Relaxed structures: C3H9ClSi

In C3H9ClSi, every Si atom was replaced by Sn or Pb. Each began in the structure of C3H9ClSi, and the atoms and the lattice relaxed within its symmetry.

C3H9ClSi (P21/m), relaxed in r2SCAN+rVV10+SOC (our DFT code):
{"group": "P2_1/m", "cell": {"a": 6.112, "b": 7.561, "c": 6.528, "beta": 91.4}, "sites": [["C", "2e", 0.2323, 0.75, 0.4073], ["C", "4f", 0.2392, 0.5459, 0.8163], ["Cl", "2e", 0.3324, 0.25, 0.3173], ["H", "2e", 0.0536, 0.75, 0.395], ["H", "4f", 0.0607, 0.5385, 0.8197], ["H", "4f", 0.2917, 0.6324, 0.3292], ["H", "4f", 0.298, 0.0723, 0.7385], ["H", "4f", 0.3019, 0.5438, 0.9743], ["Si", "2e", 0.3219, 0.75, 0.6809]]}

C3H9ClSi (P21/m), relaxed in SCAN+rVV10 (VASP):
{"group": "P2_1/m", "cell": {"a": 6.048, "b": 7.477, "c": 6.461, "beta": 91.34}, "sites": [["C", "2e", 0.2384, 0.75, 0.4053], ["C", "4f", 0.2383, 0.544, 0.8174], ["Cl", "2e", 0.3272, 0.25, 0.3115], ["H", "2e", 0.0578, 0.75, 0.3909], ["H", "4f", 0.0577, 0.5373, 0.8189], ["H", "4f", 0.298, 0.0758, 0.7393], ["H", "4f", 0.2994, 0.631, 0.3269], ["H", "4f", 0.2995, 0.5413, 0.9778], ["Si", "2e", 0.3247, 0.75, 0.6822]]}

C3H9ClSn (P21/m), relaxed in HSE06+D3 (VASP):
{"group": "P2_1/m", "cell": {"a": 6.245, "b": 7.87, "c": 6.902, "beta": 90.57}, "sites": [["C", "2e", 0.2358, 0.75, 0.3722], ["C", "4f", 0.2365, 0.521, 0.8217], ["Cl", "2e", 0.3034, 0.25, 0.3273], ["H", "2e", 0.0626, 0.75, 0.353], ["H", "4f", 0.0631, 0.5101, 0.8319], ["H", "4f", 0.298, 0.0868, 0.7407], ["H", "4f", 0.302, 0.6363, 0.3059], ["H", "4f", 0.306, 0.5221, 0.9669], ["Sn", "2e", 0.3095, 0.75, 0.6735]]}

C3H9ClSn (P21/m), relaxed in rVV10 (our DFT code):
{"group": "P2_1/m", "cell": {"a": 6.066, "b": 7.732, "c": 6.817, "beta": 90.09}, "sites": [["C", "2e", 0.2384, 0.75, 0.3595], ["C", "4f", 0.2383, 0.5114, 0.8248], ["Cl", "2e", 0.2823, 0.25, 0.3328], ["H", "2e", 0.0593, 0.75, 0.3399], ["H", "4f", 0.0591, 0.0004, 0.8378], ["H", "4f", 0.3029, 0.0969, 0.7388], ["H", "4f", 0.3088, 0.6331, 0.2943], ["H", "4f", 0.3131, 0.5134, 0.9709], ["Sn", "2e", 0.3076, 0.75, 0.6711]]}

C3H9ClSn (P21/m), relaxed in r2SCAN+rVV10+SOC (our DFT code):
{"group": "P2_1/m", "cell": {"a": 6.029, "b": 7.765, "c": 6.835, "beta": 90.05}, "sites": [["C", "2e", 0.2387, 0.75, 0.363], ["C", "4f", 0.2361, 0.5164, 0.8208], ["Cl", "2e", 0.2877, 0.25, 0.3322], ["H", "2e", 0.0597, 0.75, 0.342], ["H", "4f", 0.0569, 0.5047, 0.8347], ["H", "4f", 0.2996, 0.092, 0.7367], ["H", "4f", 0.3091, 0.6345, 0.2974], ["H", "4f", 0.3108, 0.5179, 0.9659], ["Sn", "2e", 0.3072, 0.75, 0.6693]]}

C3H9ClSn (P21/m), relaxed in SCAN+rVV10 (VASP):
{"group": "P2_1/m", "cell": {"a": 5.979, "b": 7.742, "c": 6.774, "beta": 90.06}, "sites": [["C", "2e", 0.238, 0.75, 0.3582], ["C", "4f", 0.2312, 0.5143, 0.8204], ["Cl", "2e", 0.2926, 0.25, 0.3275], ["H", "2e", 0.0583, 0.75, 0.3327], ["H", "4f", 0.0509, 0.5013, 0.8371], ["H", "4f", 0.2951, 0.0929, 0.7328], ["H", "4f", 0.31, 0.5153, 0.9654], ["H", "4f", 0.3115, 0.634, 0.2942], ["Sn", "2e", 0.2986, 0.75, 0.6688]]}

C3H9ClPb (P21/m), relaxed in rVV10 (our DFT code) (doubtful: two programs disagree under rVV10):
{"group": "P2_1/m", "cell": {"a": 5.833, "b": 7.885, "c": 7.049, "beta": 90.62}, "sites": [["C", "2e", 0.2399, 0.25, 0.6575], ["C", "4f", 0.2311, 0.0027, 0.1786], ["Cl", "2e", 0.2699, 0.75, 0.6586], ["H", "2e", 0.0583, 0.25, 0.6924], ["H", "4f", 0.0492, 0.5167, 0.1484], ["H", "4f", 0.2992, 0.5956, 0.2728], ["H", "4f", 0.3248, 0.1343, 0.7065], ["H", "4f", 0.3293, 0.0146, 0.0482], ["Pb", "2e", 0.2545, 0.25, 0.3381]]}

C3H9ClPb (P21/m), relaxed in r2SCAN+D3(BJ) (our DFT code) (doubtful: two programs disagree under rVV10):
{"group": "P2_1/m", "cell": {"a": 5.793, "b": 7.973, "c": 7.082, "beta": 90.72}, "sites": [["C", "2e", 0.2384, 0.25, 0.652], ["C", "4f", 0.2273, 0.0105, 0.1838], ["Cl", "2e", 0.2774, 0.75, 0.6591], ["H", "2e", 0.0565, 0.25, 0.6857], ["H", "4f", 0.0447, 0.5069, 0.1547], ["H", "4f", 0.294, 0.5885, 0.2746], ["H", "4f", 0.3224, 0.1367, 0.703], ["H", "4f", 0.3239, 0.0205, 0.0539], ["Pb", "2e", 0.2595, 0.25, 0.3401]]}

C3H9ClPb (P21/m), relaxed in r2SCAN+rVV10+SOC (our DFT code):
{"group": "P2_1/m", "cell": {"a": 5.812, "b": 7.907, "c": 7.011, "beta": 91.01}, "sites": [["C", "2e", 0.2421, 0.25, 0.6574], ["C", "4f", 0.2272, 0.0096, 0.1858], ["Cl", "2e", 0.2763, 0.75, 0.6584], ["H", "2e", 0.0604, 0.25, 0.6904], ["H", "4f", 0.0446, 0.5058, 0.155], ["H", "4f", 0.2911, 0.5909, 0.2783], ["H", "4f", 0.3244, 0.0187, 0.0551], ["H", "4f", 0.3257, 0.1356, 0.7093], ["Pb", "2e", 0.2625, 0.25, 0.3434]]}
